Computed properties of Rb2NaAs (P63/mmc)

The starting structure is a calculated one, made by putting other elements into a structure from the Materials Project or the Crystallography Open Database and relaxing it with the learned potential PET-OMat.

HSE06: hybrid DFT (our DFT code), gave the structure
evGW@r2SCAN: many-body GW (VASP), at the HSE06 geometry
r2SCAN: meta-GGA DFT (our DFT code), relaxed for itself

Computing times, on virtual CPUs of a shared AMD EPYC server
Method | k-points | One run
HSE06 (our DFT code) | 6×6×3 | 47 s on 4 CPUs
HSE06 (VASP) | 3×3×2 | not given
r2SCAN (our DFT code) | 6×6×3 | 23 s on 1 CPU
r2SCAN+D3(BJ) (GPAW) | 6×6×3 | not given
TASK (VASP) | 6×6×3 | not given
HSEsol (our DFT code) | 3×3×2 | 42 s on 1 CPU
evGW@r2SCAN (VASP) | 3×3×1 | not given
One run is the wall time to compute the 8-atom cell from scratch, at fixed geometry with those k-points, plus any analysis of its bands, orbitals and charges, which differs between methods. Semilocal runs correct the energies, forces and stresses of HSE06 (VASP) and HSEsol (our DFT code) for a coarse k-mesh, and a single run's time leaves them out.

The evGW@r2SCAN gap is rough, as its basis and k-mesh aren't fully converged. evGW@r2SCAN tends to overestimate gaps.

data_Rb2NaAs
_symmetry_space_group_name_H-M 'P63/mmc'
_symmetry_Int_Tables_number 194
_cell_length_a 5.432
_cell_length_b 5.432
_cell_length_c 11.395
_cell_angle_alpha 90
_cell_angle_beta 90
_cell_angle_gamma 120
loop_
_atom_site_label
_atom_site_fract_x
_atom_site_fract_y
_atom_site_fract_z
Na1 0 0 0.25
As1 0.3333 0.6667 0.25
Rb1 0.6667 0.3333 0.0888

Property | HSE06 | evGW@r2SCAN | r2SCAN
Band gap (eV) | 0.62 | 0.82 | 0.50
Formation energy (eV/atom) | −0.372 | n/a | −0.471
Volume per atom (Å³) | 36.40 | n/a | 35.94
Harmonic-mean electron mass (m_e) | n/a | n/a | 0.141
Harmonic-mean hole mass (m_e) | n/a | n/a | 1.00

In HSE06 the gap is direct; the valence edge is mainly As p; the conduction edge is mainly As s, Rb s and Na s. TASK in the program VASP disagrees on the band gap, giving 1.71 eV. All-electron PBEsol in the program FLEUR disagrees on the band gap, giving 0.06 eV.

At 0 K, PBEsol in our DFT code finds no imaginary vibration at the zone centre.